Relaxed structures: Sc4BiS2

One point defect at a time was put into Sc4BiS2: Sc vacancy (4-fold site); Bi-on-Sc antisite (4-fold site). The perfect cell has 28 atoms. Its lattice was held, and the atoms relaxed.

Sc4BiS2 (P21/m), relaxed in r2SCAN:
{"group": "P2_1/m", "cell": {"a": 3.845, "b": 12.443, "c": 6.395, "beta": 107.5}, "sites": [["Bi", "2e", 0.1078, 0.75, 0.2158], ["S", "4f", 0.3678, 0.5572, 0.7355], ["Sc", "2a", 0, 0, 0], ["Sc", "2e", 0.425, 0.75, 0.8503], ["Sc", "4f", 0.2599, 0.1145, 0.5196]]}

Sc4BiS2 (P21/m), relaxed in PBEsol:
{"group": "P2_1/m", "cell": {"a": 3.811, "b": 12.357, "c": 6.29, "beta": 107.63}, "sites": [["Bi", "2e", 0.1091, 0.25, 0.2181], ["S", "4f", 0.368, 0.0577, 0.736], ["Sc", "2a", 0, 0, 0], ["Sc", "2e", 0.4248, 0.25, 0.8495], ["Sc", "4f", 0.2598, 0.6132, 0.5197]]}

A neutral Sc vacancy (4-fold site) in Sc4BiS2 (P21/m), 28-atom cell, relaxed in r2SCAN:
{"group": "P-1", "cell": {"a": 6.395, "b": 7.691, "c": 13.024, "alpha": 72.83, "beta": 84.91, "gamma": 72.5}, "sites": [["Bi", "2i", 0.211, 0.3217, 0.2491], ["Bi", "2i", 0.2169, 0.8174, 0.2576], ["S", "2i", 0.2639, 0.4055, 0.557], ["S", "2i", 0.2642, 0.9052, 0.5574], ["S", "2i", 0.265, 0.7103, 0.9431], ["S", "2i", 0.2721, 0.2137, 0.9426], ["Sc", "1c", 0, 0.5, 0], ["Sc", "2i", 0.0036, 0.7506, 0.498], ["Sc", "2i", 0.1508, 0.8379, 0.7506], ["Sc", "2i", 0.1518, 0.3361, 0.7508], ["Sc", "2i", 0.471, 0.5722, 0.1169], ["Sc", "2i", 0.4799, 0.4364, 0.3855], ["Sc", "2i", 0.4806, 0.0735, 0.1156], ["Sc", "2i", 0.4813, 0.9374, 0.3858]]}

A neutral Sc vacancy (4-fold site) in Sc4BiS2 (P21/m), 28-atom cell, relaxed in PBEsol:
{"group": "P-1", "cell": {"a": 6.29, "b": 7.621, "c": 12.931, "alpha": 72.86, "beta": 84.88, "gamma": 72.37}, "sites": [["Bi", "2i", 0.2146, 0.5702, 0.7507], ["Bi", "2i", 0.219, 0.0739, 0.7432], ["S", "2i", 0.2616, 0.6567, 0.0568], ["S", "2i", 0.2635, 0.9629, 0.4425], ["S", "2i", 0.2636, 0.4629, 0.4421], ["S", "2i", 0.2681, 0.1552, 0.0573], ["Sc", "1c", 0, 0.5, 0], ["Sc", "2i", 0.0031, 0.2488, 0.5018], ["Sc", "2i", 0.1509, 0.5882, 0.2492], ["Sc", "2i", 0.1518, 0.0874, 0.2493], ["Sc", "2i", 0.4733, 0.6876, 0.8852], ["Sc", "2i", 0.4801, 0.8227, 0.6131], ["Sc", "2i", 0.4802, 0.1881, 0.886], ["Sc", "2i", 0.4812, 0.3239, 0.6127]]}

A neutral Bi-on-Sc antisite (4-fold site) in Sc4BiS2 (P21/m), 28-atom cell, relaxed in r2SCAN:
28
Lattice="1.9227 6.0989 0 -7.6909 0 0 3.8455 0 12.4431" pbc="T T T"
Sc -1.957 6.044 0.089
S -3.685 4.215 0.714
S -0.174 4.221 0.671
Bi 0.029 0.362 0.975
Sc -1.919 2.594 1.431
Sc -5.803 2.789 1.4
Sc 0.047 5.143 3.013
Sc -3.929 5.181 3.024
Bi -3.882 1.228 3.148
Bi -0.019 1.471 3.626
Sc -2.057 3.058 4.808
Sc 2.016 3.062 4.816
S -3.864 4.63 5.508
S -0.019 4.556 5.464
Sc -3.848 0.024 6.273
Sc -0.035 0.012 6.339
S -1.951 1.687 6.88
S 1.915 1.688 6.877
Sc -3.861 3.226 7.617
Sc -0.018 3.235 7.588
Sc -1.939 0.912 9.227
Sc 1.907 0.913 9.207
Bi -1.952 4.797 9.235
Bi 1.929 4.808 9.291
Sc 0.017 3.281 10.902
Sc 3.801 3.037 10.966
S 1.728 1.585 11.539
S -1.758 1.683 11.546

A neutral Bi-on-Sc antisite (4-fold site) in Sc4BiS2 (P21/m), 28-atom cell, relaxed in PBEsol:
28
Lattice="1.9053 5.9947 0 -7.6214 0 0 3.8107 0 12.3568" pbc="T T T"
Sc -1.948 5.941 0.1
S -3.65 4.142 0.746
S -0.173 4.171 0.68
Bi 0.039 0.283 0.874
Sc -1.893 2.539 1.4
Sc -5.75 2.768 1.367
Sc -3.886 5.088 3.025
Sc 0.038 5.058 3.001
Bi -3.849 1.232 3.137
Bi -0.015 1.45 3.538
Sc -2.028 3 4.788
Sc 1.988 3.003 4.799
S -0.018 4.478 5.422
S -3.829 4.552 5.472
Sc -3.812 0.033 6.218
Sc -0.035 0.026 6.271
S -1.93 1.657 6.84
S 1.895 1.658 6.838
Sc -0.021 3.183 7.526
Sc -3.823 3.171 7.551
Sc -1.918 0.906 9.172
Sc 1.885 0.907 9.152
Bi -1.934 4.711 9.177
Bi 1.908 4.713 9.226
Sc 3.762 3.004 10.91
Sc 0.016 3.23 10.867
S 1.729 1.535 11.474
S -1.764 1.643 11.478
